Computed properties of Cd5Hg2S7 (R3m)

Cd5Hg2S7 was derived from Cd5Zn2S7 (R3m; itself made from CdS by substitution) by replacing Zn by Hg.

How was it computed?
VASP relaxed the cell in PBEsol, with PBE PAW potentials (S, Cd, Hg), a 450 eV cutoff, Gaussian smearing of 0.02 eV. That geometry also served for r2SCAN (VASP). A copy was also relaxed with the machine-learned potential PET-OMat-S.

Computing times, on virtual CPUs of a shared server
Method | k-points | One run
PBEsol (VASP) | 7×7×7 | 3.9 min on 6 CPUs
r2SCAN (VASP) | 7×7×7 | 19 min on 16 CPUs
PET-OMat-S | n/a | under 1 s on 1 CPU
One run is the wall time to compute the 14-atom cell from scratch, at fixed geometry with those k-points, plus any analysis of its bands, orbitals and charges, which differs between methods.

Spin-orbit coupling is left out of the properties listed below, though the crystal holds Hg. The formation energy's elemental references include the S8 molecule.

Where are the atoms?
The crystal is trigonal (R3m). Its primitive cell in extended XYZ format, in Å:
14
Lattice="-2.0692 3.584 0 2.0692 3.584 0 -2.0692 -1.1947 -23.6101" pbc="T T T"
S -2.069 3.584 -2.532
S 0 2.389 -5.891
S 0 4.779 -9.246
S -2.069 3.584 -12.661
S 0 2.389 -16.012
S -2.069 1.195 -19.428
S -2.069 3.584 -22.783
Hg -2.069 3.584 -10.115
Hg -2.069 1.195 -16.882
Cd -2.069 3.584 -0.004
Cd 0 2.389 -3.363
Cd 0 4.779 -6.719
Cd 0 2.389 -13.482
Cd -2.069 3.584 -20.252

What does the calculation predict?
Method | Band gap (eV) | Formation energy (eV/atom) | Volume per atom (Å³) | Bulk modulus (GPa)
PBEsol | 0.35 | −0.491 | 25.01 | n/a
PET-OMat-S | n/a | −0.496 | 26.38 | 52
r2SCAN | 0.81 | n/a | n/a | n/a

In PBEsol the gap is direct; the valence edge is mainly S p; the conduction edge is mainly S s, Hg s and Cd s.

What is known of its stability?
At 0 K, PET-OMat-S finds no imaginary vibration in a supercell of 56 atoms.